Relaxed structures: Ge3N4

Biaxial strain was applied to Ge3N4 in the (11-20) plane. Positive strain is tensile. The atoms and the rest of the lattice relaxed, so that the only stress is the imposed one.

Ge3N4 (P31c), +1.2% biaxial strain in the (11-20) plane, relaxed in r2SCAN (our DFT code):
{"group": "Cc", "cell": {"a": 8.145, "b": 14.399, "c": 6.011, "beta": 90.15}, "sites": [["Ge", "4a", 0.0304, 0.458, 0.0009], ["Ge", "4a", 0.175, 0.255, 0.9974], ["Ge", "4a", 0.2108, 0.0432, 0.2045], ["Ge", "4a", 0.2959, 0.215, 0.4974], ["Ge", "4a", 0.3298, 0.4156, 0.7041], ["Ge", "4a", 0.4583, 0.3742, 0.2052], ["N", "4a", 0.001, 0.3329, 0.0567], ["N", "4a", 0.1329, 0.4779, 0.7289], ["N", "4a", 0.1499, 0.1941, 0.7269], ["N", "4a", 0.2177, 0.1718, 0.2253], ["N", "4a", 0.3169, 0.0029, 0.4596], ["N", "4a", 0.3392, 0.3423, 0.9575], ["N", "4a", 0.3435, 0.34, 0.4586], ["N", "4a", 0.4989, 0.4999, 0.704]]}

Ge3N4 (P31c), +2.4% biaxial strain in the (11-20) plane, relaxed in r2SCAN (our DFT code):
{"group": "Cc", "cell": {"a": 8.077, "b": 14.569, "c": 6.082, "beta": 90.28}, "sites": [["Ge", "4a", 0.0311, 0.4571, 0.0019], ["Ge", "4a", 0.1764, 0.2544, 0.995], ["Ge", "4a", 0.2114, 0.0436, 0.2055], ["Ge", "4a", 0.2949, 0.2153, 0.4951], ["Ge", "4a", 0.3293, 0.4149, 0.7047], ["Ge", "4a", 0.4573, 0.3751, 0.2068], ["N", "4a", 0.0019, 0.3326, 0.0536], ["N", "4a", 0.132, 0.478, 0.73], ["N", "4a", 0.15, 0.194, 0.7262], ["N", "4a", 0.2185, 0.1717, 0.2232], ["N", "4a", 0.3157, 0.0041, 0.462], ["N", "4a", 0.34, 0.3428, 0.9579], ["N", "4a", 0.3436, 0.3398, 0.4601], ["N", "4a", 0.4978, 0.4998, 0.705]]}

Ge3N4 (P31c), +2.4% biaxial strain in the (11-20) plane, relaxed in PBEsol (our DFT code):
{"group": "Cc", "cell": {"a": 8.086, "b": 14.597, "c": 6.094, "beta": 90.3}, "sites": [["Ge", "4a", 0.0323, 0.4567, 0.002], ["Ge", "4a", 0.1754, 0.2539, 0.9949], ["Ge", "4a", 0.2118, 0.0433, 0.2051], ["Ge", "4a", 0.2946, 0.2147, 0.495], ["Ge", "4a", 0.3296, 0.4147, 0.7044], ["Ge", "4a", 0.4567, 0.3751, 0.2064], ["N", "4a", 0.0019, 0.3325, 0.0555], ["N", "4a", 0.1328, 0.4782, 0.7303], ["N", "4a", 0.1498, 0.1936, 0.7262], ["N", "4a", 0.2179, 0.1714, 0.2231], ["N", "4a", 0.3164, 0.0046, 0.462], ["N", "4a", 0.3391, 0.3427, 0.9576], ["N", "4a", 0.3441, 0.3393, 0.4601], ["N", "4a", 0.4978, 0.4998, 0.7042]]}

Ge3N4 (P31c), +2.4% biaxial strain in the (11-20) plane, relaxed in LDA (CP2K):
{"group": "Cc", "cell": {"a": 7.989, "b": 14.402, "c": 6.015, "beta": 90.29}, "sites": [["Ge", "4a", 0.0321, 0.4569, 0.002], ["Ge", "4a", 0.1754, 0.254, 0.9953], ["Ge", "4a", 0.2117, 0.0433, 0.2048], ["Ge", "4a", 0.2947, 0.2148, 0.4955], ["Ge", "4a", 0.3296, 0.4149, 0.7042], ["Ge", "4a", 0.4569, 0.3751, 0.2061], ["N", "4a", 0.0018, 0.3325, 0.0531], ["N", "4a", 0.1329, 0.4783, 0.7302], ["N", "4a", 0.1499, 0.1936, 0.7264], ["N", "4a", 0.2177, 0.1714, 0.2235], ["N", "4a", 0.3162, 0.005, 0.4623], ["N", "4a", 0.3381, 0.3433, 0.9584], ["N", "4a", 0.345, 0.3393, 0.4606], ["N", "4a", 0.498, 0.4998, 0.7045]]}

Ge3N4 (P31c), +3.6% biaxial strain in the (11-20) plane, relaxed in r2SCAN (our DFT code):
{"group": "Cc", "cell": {"a": 8.013, "b": 14.74, "c": 6.154, "beta": 90.41}, "sites": [["Ge", "4a", 0.0317, 0.4564, 0.0026], ["Ge", "4a", 0.1777, 0.2539, 0.9932], ["Ge", "4a", 0.2119, 0.0439, 0.2062], ["Ge", "4a", 0.294, 0.2157, 0.4933], ["Ge", "4a", 0.3289, 0.4144, 0.7053], ["Ge", "4a", 0.4567, 0.3758, 0.2083], ["N", "4a", 0.0026, 0.3324, 0.0504], ["N", "4a", 0.131, 0.478, 0.7308], ["N", "4a", 0.1503, 0.1941, 0.7259], ["N", "4a", 0.2191, 0.1716, 0.2215], ["N", "4a", 0.3147, 0.0051, 0.4639], ["N", "4a", 0.3407, 0.3435, 0.9584], ["N", "4a", 0.3438, 0.3397, 0.4615], ["N", "4a", 0.4969, 0.4998, 0.7059]]}

Ge3N4 (P31c), +3.6% biaxial strain in the (11-20) plane, relaxed in PBEsol (our DFT code):
{"group": "Cc", "cell": {"a": 8.02, "b": 14.768, "c": 6.166, "beta": 90.44}, "sites": [["Ge", "4a", 0.0331, 0.456, 0.0026], ["Ge", "4a", 0.1767, 0.2535, 0.9931], ["Ge", "4a", 0.2125, 0.0437, 0.2058], ["Ge", "4a", 0.2936, 0.2152, 0.4931], ["Ge", "4a", 0.3292, 0.4142, 0.705], ["Ge", "4a", 0.4561, 0.3759, 0.2081], ["N", "4a", 0.0026, 0.3323, 0.0519], ["N", "4a", 0.1317, 0.4782, 0.7309], ["N", "4a", 0.15, 0.1937, 0.7257], ["N", "4a", 0.2185, 0.1714, 0.2214], ["N", "4a", 0.3154, 0.0056, 0.4639], ["N", "4a", 0.3395, 0.3435, 0.9585], ["N", "4a", 0.3444, 0.3392, 0.4616], ["N", "4a", 0.497, 0.4998, 0.7052]]}

Ge3N4 (P31c), +3.6% biaxial strain in the (11-20) plane, relaxed in LDA (CP2K):
{"group": "Cc", "cell": {"a": 7.927, "b": 14.57, "c": 6.085, "beta": 90.42}, "sites": [["Ge", "4a", 0.0328, 0.4562, 0.0027], ["Ge", "4a", 0.1767, 0.2536, 0.9935], ["Ge", "4a", 0.2123, 0.0436, 0.2055], ["Ge", "4a", 0.2938, 0.2152, 0.4937], ["Ge", "4a", 0.3292, 0.4144, 0.7047], ["Ge", "4a", 0.4563, 0.3758, 0.2076], ["N", "4a", 0.0025, 0.3323, 0.0503], ["N", "4a", 0.1318, 0.4782, 0.7309], ["N", "4a", 0.15, 0.1937, 0.7259], ["N", "4a", 0.2184, 0.1714, 0.2218], ["N", "4a", 0.3152, 0.006, 0.4642], ["N", "4a", 0.3387, 0.3439, 0.9589], ["N", "4a", 0.3452, 0.3392, 0.4619], ["N", "4a", 0.4972, 0.4997, 0.7054]]}

Ge3N4 (P31c), +3.6% biaxial strain in the (11-20) plane, other dimensions held, relaxed in r2SCAN (our DFT code):
{"group": "Cc", "cell": {"a": 8.214, "b": 14.74, "c": 6.153, "beta": 90.0}, "sites": [["Ge", "4a", 0.0302, 0.4573, 0.5007], ["Ge", "4a", 0.1757, 0.255, 0.5057], ["Ge", "4a", 0.2107, 0.0438, 0.2929], ["Ge", "4a", 0.2959, 0.2155, 0.0059], ["Ge", "4a", 0.3295, 0.4157, 0.7937], ["Ge", "4a", 0.4585, 0.3748, 0.2923], ["N", "4a", 0.0013, 0.3329, 0.4531], ["N", "4a", 0.1317, 0.478, 0.7724], ["N", "4a", 0.1503, 0.1945, 0.7749], ["N", "4a", 0.2183, 0.1722, 0.2772], ["N", "4a", 0.3148, 0.0055, 0.0357], ["N", "4a", 0.3372, 0.3446, 0.5386], ["N", "4a", 0.3476, 0.3396, 0.0368], ["N", "4a", 0.4984, 0.4999, 0.793]]}

Ge3N4 (P31c), +3.6% biaxial strain in the (11-20) plane, other dimensions held, relaxed in PBEsol (our DFT code):
{"group": "Cc", "cell": {"a": 8.23, "b": 14.768, "c": 6.166, "beta": 90.0}, "sites": [["Ge", "4a", 0.0314, 0.4571, 0.5009], ["Ge", "4a", 0.1746, 0.2546, 0.5058], ["Ge", "4a", 0.2111, 0.0436, 0.2931], ["Ge", "4a", 0.2957, 0.2149, 0.0061], ["Ge", "4a", 0.3298, 0.4155, 0.7939], ["Ge", "4a", 0.458, 0.3748, 0.2926], ["N", "4a", 0.0012, 0.3329, 0.452], ["N", "4a", 0.1324, 0.4782, 0.7725], ["N", "4a", 0.15, 0.1942, 0.7751], ["N", "4a", 0.2177, 0.1719, 0.2772], ["N", "4a", 0.3153, 0.0061, 0.0355], ["N", "4a", 0.3358, 0.3448, 0.5383], ["N", "4a", 0.3486, 0.3391, 0.0365], ["N", "4a", 0.4985, 0.4999, 0.7935]]}

Ge3N4 (P31c), +3.6% biaxial strain in the (11-20) plane, other dimensions held, relaxed in LDA (CP2K):
{"group": "Cc", "cell": {"a": 8.12, "b": 14.57, "c": 6.085, "beta": 90.0}, "sites": [["Ge", "4a", 0.0313, 0.4571, 0.5004], ["Ge", "4a", 0.1748, 0.2546, 0.5054], ["Ge", "4a", 0.2111, 0.0435, 0.2936], ["Ge", "4a", 0.2956, 0.2149, 0.0055], ["Ge", "4a", 0.3298, 0.4155, 0.7944], ["Ge", "4a", 0.458, 0.3748, 0.2931], ["N", "4a", 0.0012, 0.3328, 0.4531], ["N", "4a", 0.1325, 0.4782, 0.7721], ["N", "4a", 0.1501, 0.1941, 0.7747], ["N", "4a", 0.2176, 0.1719, 0.2769], ["N", "4a", 0.3152, 0.0064, 0.0354], ["N", "4a", 0.3356, 0.3449, 0.5383], ["N", "4a", 0.3488, 0.3391, 0.0365], ["N", "4a", 0.4985, 0.4998, 0.7936]]}
